Crystal record: Ti2VNb6O21 (Cm)

The starting structure is that of TiNb2O7 (Cm), with the Ti on one of its sites replaced by V.

VASP relaxed the atoms and the lattice in PBE+U, with PBE PAW potentials (O, Ti_pv, V_pv, Nb_pv), a 520 eV cutoff, Gaussian smearing of 0.05 eV, U = 3.25 eV on V d and 6×6×6 k-points along the computed cell's own vectors. r2SCAN was run once at that geometry, with no U, from the same starting spins. The spins are collinear and spin–orbit coupling is left out, so no moment has an orbital part. An atom's moment is the part within a sphere round it, so the atoms' moments needn't add up to the cell's. In a test, such moments on V to Ni lay typically 0.2 to 0.4 μB from measured ordered moments.

Computing times, on virtual CPUs of a shared server
Method | k-points | Work | Runs | Total CPU time
PBE+U (VASP) | 6×6×6 | 1 cell of 30 atoms, relaxed | 2 | 7.2 h
r2SCAN (VASP) | 6×6×6 | 1 cell of 30 atoms, fixed geometry | 1 | 9 h
A total includes any relaxation, mostly from another method's geometry, and further runs for band edges, spin states, other properties or references, whose cells and meshes can differ.

The PBE+U formation energy is against the pure elements, each relaxed by the same method but with no U on V. It includes the fitted corrections of Wang et al. (2021) that the Materials Project uses: −0.687 eV for each O and −1.700 eV for each V. In a test on known compounds, such values lay typically 0.05 eV per atom from measured enthalpies, and over 0.18 in one case of ten. It doesn't show whether the crystal is stable against other compounds.

Property | Method and value
Net spin moment of the 30-atom cell | PBE+U gives 1.00 μB, r2SCAN gives 1.00 μB
Formation energy | PBE+U gives −3.071 eV/atom
Volume | PBE+U gives 13.92 Å³ per atom

In PBE+U the state given has parallel spins, and a gap at the computed k-points. Its spins started with sizes of 0.6 μB on Ti, 3 μB on V and 0.6 μB on Nb. The crystal was relaxed from a start with parallel spins. No other order was tried, so the true one is left open. The relaxation kept the symmetry of the atoms and their starting spins. Any distortions of under 0.02 Å were then averaged out.

The crystal is monoclinic (Cm). Its 30-atom cell in POSCAR format:
Ti2VNb6O21
1.0
0 -3.8607 0
-10.3354 1.9303 0.013
-4.188 1.9303 -10.4603
O Ti V Nb
21 2 1 6
Direct
0.3703 0.1658 0.5749
0.6275 0.8301 0.4249
0.0515 0.9066 0.1965
0.9479 0.096 0.7998
0.4017 0.4243 0.3792
0.5974 0.5706 0.6242
0.1271 0.4378 0.8165
0.8747 0.5612 0.1882
0.1014 0.1882 0.0145
0.9001 0.8121 0.9881
0.1735 0.7492 0.5977
0.8273 0.2514 0.4033
0.2898 0.5811 0.9986
0.709 0.4115 0.0065
0.2096 0.038 0.3813
0.7885 0.9602 0.6167
0.2496 0.3006 0.1987
0.7489 0.696 0.8018
0.0244 0.6303 0.4185
0.976 0.3652 0.5868
0.4957 0.0004 0.9909
0.7048 0.7789 0.6307
0.1867 0.3667 0.0066
0.297 0.2335 0.3605
0.0802 0.5179 0.6426
0.921 0.4802 0.3618
0.1182 0.864 0.3724
0.8847 0.1424 0.627
0.0046 0.0058 0.0033
0.8107 0.6338 0.9875

Spin moments in μB, in the same order of atoms:
PBE+U: 0.00 0.01 0.00 0.00 0.00 0.00 0.00 0.00 0.00 0.00 0.00 0.00 0.00 0.00 −0.01 0.00 −0.09 0.00 0.00 0.00 0.00 0.00 0.00 1.04 0.00 0.01 0.03 0.00 0.00 0.00
r2SCAN: 0.00 0.01 0.00 0.00 0.00 0.00 0.00 0.00 0.00 0.00 0.00 0.00 0.00 −0.01 −0.01 0.00 −0.11 0.00 0.00 0.00 0.00 0.00 0.00 1.01 0.00 0.01 0.05 0.00 0.00 0.00